Relaxed structures: Sr2MgS3

Films of Sr2MgS3 with (10-10) faces were cut to different thicknesses. Each has the bulk's composition, and bare surfaces. Indices refer to the conventional cell of the ordered crystal (P-3m1). On the cubic axes of the simpler crystal in which Mg and Sr aren't told apart, (10-10) is of the type {211}. The in-plane lattice was held at the bulk's, and all atoms relaxed.

Sr2MgS3 (P-3m1), relaxed in r2SCAN+D3(BJ):
{"group": "P-3m1", "cell": {"a": 4.053, "c": 9.956}, "sites": [["Mg", "1a", 0, 0, 0], ["S", "1b", 0, 0, 0.5], ["S", "2d", "1/3", "2/3", 0.8615], ["Sr", "2d", "1/3", "2/3", 0.3194]]}

The (10-10) surface of Sr2MgS3 (P-3m1), 3.5 Å film, relaxed in HSE06:
6
Lattice="4.0718 0 0 0 9.9854 0 0 0 15.3334" pbc="T T F"
S 0 9.16 6.256
Sr 0 6.517 6.421
Mg 2.036 0 7.667
S 2.036 4.993 7.667
Sr 0 3.468 8.913
S 0 0.825 9.077

The (10-10) surface of Sr2MgS3 (P-3m1), 3.5 Å film, relaxed in PBEsol:
6
Lattice="4.0416 0 0 0 9.8865 0 0 0 15.3334" pbc="T T F"
S 0 9.075 6.249
Sr 0 6.441 6.406
Mg 2.021 0 7.667
S 2.021 4.943 7.667
Sr 0 3.446 8.927
S 0 0.811 9.084

The (10-10) surface of Sr2MgS3 (P-3m1), 3.5 Å film, relaxed in r2SCAN:
6
Lattice="4.0778 0 0 0 10.0101 0 0 0 15.3334" pbc="T T F"
S 0 9.174 6.257
Sr 0 6.52 6.396
Mg 2.039 0 7.667
S 2.039 5.005 7.667
Sr 0 3.491 8.937
S 0 0.836 9.077

The (10-10) surface of Sr2MgS3 (P-3m1), 3.5 Å film, relaxed in r2SCAN+D3(BJ):
6
Lattice="4.0529 0 0 0 9.9561 0 0 0 15.3334" pbc="T T F"
S 0 9.139 6.244
Sr 0 6.485 6.38
Mg 2.026 0 7.667
S 2.026 4.978 7.667
Sr 0 3.471 8.953
S 0 0.817 9.089

The (10-10) surface of Sr2MgS3 (P-3m1), 7.0 Å film, relaxed in HSE06:
12
Lattice="4.0718 0 0 0 9.9854 0 0 0 18.8335" pbc="T T F"
S 0 9.912 6.372
Sr 0 2.779 6.754
S 2.036 4.59 7.529
Mg 2.036 9.919 7.749
Sr 0 6.595 8.347
S 0 1.713 9.363
S 2.036 8.272 9.471
Sr 2.036 3.39 10.487
Mg 0 0.067 11.084
S 0 5.396 11.304
Sr 2.036 7.206 12.079
S 2.036 0.073 12.462

The (10-10) surface of Sr2MgS3 (P-3m1), 7.0 Å film, relaxed in PBEsol:
12
Lattice="4.0416 0 0 0 9.8865 0 0 0 18.8335" pbc="T T F"
S 0 9.792 6.404
Sr 0 2.758 6.744
S 2.021 4.537 7.577
Mg 2.021 0.011 7.819
Sr 0 6.554 8.352
S 0 1.684 9.322
S 2.021 8.203 9.511
Sr 2.021 3.332 10.481
Mg 0 9.875 11.015
S 0 5.35 11.256
Sr 2.021 7.129 12.089
S 2.021 0.094 12.43

The (10-10) surface of Sr2MgS3 (P-3m1), 7.0 Å film, relaxed in r2SCAN:
12
Lattice="4.0778 0 0 0 10.0101 0 0 0 18.8335" pbc="T T F"
S 0 9.916 6.378
Sr 0 2.782 6.744
S 2.039 4.597 7.534
Mg 2.039 9.949 7.759
Sr 0 6.62 8.334
S 0 1.713 9.355
S 2.039 8.297 9.478
Sr 2.039 3.39 10.499
Mg 0 0.061 11.075
S 0 5.413 11.299
Sr 2.039 7.229 12.09
S 2.039 0.094 12.455

The (10-10) surface of Sr2MgS3 (P-3m1), 7.0 Å film, relaxed in r2SCAN+D3(BJ):
12
Lattice="4.0529 0 0 0 9.9561 0 0 0 18.8335" pbc="T T F"
S 0 9.829 6.402
Sr 0 2.764 6.723
S 2.026 4.576 7.533
Mg 2.026 9.928 7.803
Sr 0 6.609 8.313
S 0 1.694 9.326
S 2.026 8.262 9.507
Sr 2.026 3.347 10.521
Mg 0 0.028 11.031
S 0 5.38 11.3
Sr 2.026 7.192 12.11
S 2.026 0.127 12.432

The (10-10) surface of Sr2MgS3 (P-3m1), 10.5 Å film, relaxed in HSE06:
18
Lattice="4.0718 0 0 0 9.9854 0 0 0 22.3337" pbc="T T F"
S 0 9.577 6.465
Sr 0 2.625 6.655
S 2.036 4.543 7.347
Mg 2.036 9.842 7.901
Sr 0 6.678 8.349
S 0 1.454 9.214
S 2.036 8.343 9.798
Sr 2.036 3.272 10.131
Mg 0 0 11.167
S 0 4.993 11.167
Sr 2.036 6.713 12.202
S 2.036 1.643 12.535
S 0 8.531 13.119
Sr 0 3.308 13.985
Mg 2.036 0.143 14.433
S 2.036 5.443 14.987
Sr 0 7.361 15.679
S 0 0.409 15.869

The (10-10) surface of Sr2MgS3 (P-3m1), 10.5 Å film, relaxed in PBEsol:
18
Lattice="4.0416 0 0 0 9.8865 0 0 0 22.3337" pbc="T T F"
S 0 9.439 6.51
Sr 0 2.609 6.669
S 2.021 4.513 7.375
Mg 2.021 9.781 7.952
Sr 0 6.653 8.366
S 0 1.457 9.201
S 2.021 8.28 9.857
Sr 2.021 3.258 10.117
Mg 0 0 11.167
S 0 4.943 11.167
Sr 2.021 6.629 12.217
S 2.021 1.607 12.477
S 0 8.429 13.133
Sr 0 3.234 13.967
Mg 2.021 0.105 14.382
S 2.021 5.373 14.958
Sr 0 7.277 15.664
S 0 0.448 15.824

The (10-10) surface of Sr2MgS3 (P-3m1), 10.5 Å film, relaxed in r2SCAN:
18
Lattice="4.0778 0 0 0 10.0101 0 0 0 22.3337" pbc="T T F"
S 0 9.565 6.478
Sr 0 2.626 6.641
S 2.039 4.554 7.339
Mg 2.039 9.869 7.914
Sr 0 6.709 8.335
S 0 1.461 9.206
S 2.039 8.371 9.814
Sr 2.039 3.286 10.123
Mg 0 0 11.167
S 0 5.005 11.167
Sr 2.039 6.724 12.211
S 2.039 1.639 12.519
S 0 8.549 13.128
Sr 0 3.301 13.999
Mg 2.039 0.141 14.42
S 2.039 5.456 14.995
Sr 0 7.384 15.693
S 0 0.445 15.856

The (10-10) surface of Sr2MgS3 (P-3m1), 10.5 Å film, relaxed in r2SCAN+D3(BJ):
18
Lattice="4.0529 0 0 0 9.9561 0 0 0 22.3337" pbc="T T F"
S 0 9.479 6.507
Sr 0 2.613 6.638
S 2.026 4.541 7.34
Mg 2.026 9.829 7.949
Sr 0 6.697 8.336
S 0 1.454 9.195
S 2.026 8.342 9.851
Sr 2.026 3.277 10.112
Mg 0 0 11.167
S 0 4.978 11.167
Sr 2.026 6.679 12.222
S 2.026 1.614 12.483
S 0 8.502 13.138
Sr 0 3.259 13.997
Mg 2.026 0.127 14.385
S 2.026 5.415 14.994
Sr 0 7.343 15.696
S 0 0.477 15.827

The (10-10) surface of Sr2MgS3 (P-3m1), 14.0 Å film, relaxed in HSE06:
24
Lattice="4.0718 0 0 0 9.9854 0 0 0 25.8338" pbc="T T F"
S 0 9.497 6.557
Sr 0 2.577 6.653
S 2.036 4.509 7.312
Mg 2.036 9.841 8.003
Sr 0 6.709 8.339
S 0 1.449 9.236
S 2.036 8.317 9.877
Sr 2.036 3.297 10.063
S 0 5.081 11.088
Mg 0 -0.001 11.279
Sr 2.036 6.772 12.297
S 2.036 1.37 12.396
S 0 8.615 13.438
Sr 0 3.214 13.537
Mg 2.036 0.001 14.555
S 2.036 4.904 14.746
Sr 0 6.688 15.771
S 0 1.669 15.957
S 2.036 8.536 16.598
Sr 2.036 3.276 17.494
Mg 0 0.144 17.831
S 0 5.477 18.522
Sr 2.036 7.408 19.181
S 2.036 0.489 19.277

The (10-10) surface of Sr2MgS3 (P-3m1), 14.0 Å film, relaxed in PBEsol:
24
Lattice="4.0416 0 0 0 9.8865 0 0 0 25.8338" pbc="T T F"
S 0 9.392 6.607
Sr 0 2.573 6.689
S 2.021 4.49 7.364
Mg 2.021 9.788 8.056
Sr 0 6.67 8.383
S 0 1.462 9.249
S 2.021 8.257 9.936
Sr 2.021 3.291 10.079
S 0 5.061 11.099
Mg 0 9.852 11.272
Sr 2.021 6.712 12.335
S 2.021 1.361 12.368
Sr 0 3.175 13.499
S 0 8.526 13.466
Mg 2.021 0.034 14.562
S 2.021 4.825 14.735
Sr 0 6.596 15.754
S 0 1.629 15.897
S 2.021 8.424 16.585
Sr 2.021 3.216 17.451
Mg 0 0.098 17.778
S 0 5.396 18.47
Sr 2.021 7.313 19.144
S 2.021 0.495 19.227

The (10-10) surface of Sr2MgS3 (P-3m1), 14.0 Å film, relaxed in r2SCAN:
24
Lattice="4.0778 0 0 0 10.0101 0 0 0 25.8338" pbc="T T F"
Sr 0 2.585 6.638
S 0 9.503 6.558
S 2.039 4.525 7.307
Mg 2.039 9.869 8.004
Sr 0 6.731 8.332
S 0 1.456 9.227
S 2.039 8.348 9.885
Sr 2.039 3.308 10.058
S 0 5.098 11.083
Mg 0 10.004 11.274
Sr 2.039 6.788 12.302
S 2.039 1.376 12.39
S 0 8.634 13.444
Sr 0 3.222 13.531
Mg 2.039 0.006 14.56
S 2.039 4.912 14.751
Sr 0 6.702 15.775
S 0 1.662 15.949
S 2.039 8.554 16.607
Sr 2.039 3.279 17.502
Mg 0 0.141 17.83
S 0 5.485 18.527
Sr 2.039 7.425 19.196
S 2.039 0.508 19.276

The (10-10) surface of Sr2MgS3 (P-3m1), 14.0 Å film, relaxed in r2SCAN+D3(BJ):
24
Lattice="4.0529 0 0 0 9.9561 0 0 0 25.8338" pbc="T T F"
Sr 0 2.574 6.649
S 0 9.436 6.587
S 2.026 4.514 7.326
Mg 2.026 9.83 8.039
Sr 0 6.706 8.352
S 0 1.451 9.232
S 2.026 8.319 9.922
Sr 2.026 3.298 10.067
S 0 5.082 11.089
Mg 0 9.933 11.273
Sr 2.026 6.756 12.324
S 2.026 1.366 12.377
Sr 0 3.2 13.51
S 0 8.59 13.457
Mg 2.026 0.023 14.561
S 2.026 4.874 14.745
Sr 0 6.658 15.767
S 0 1.637 15.912
S 2.026 8.505 16.601
Sr 2.026 3.25 17.482
Mg 0 0.126 17.795
S 0 5.442 18.508
S 2.026 0.52 19.247
Sr 2.026 7.382 19.185
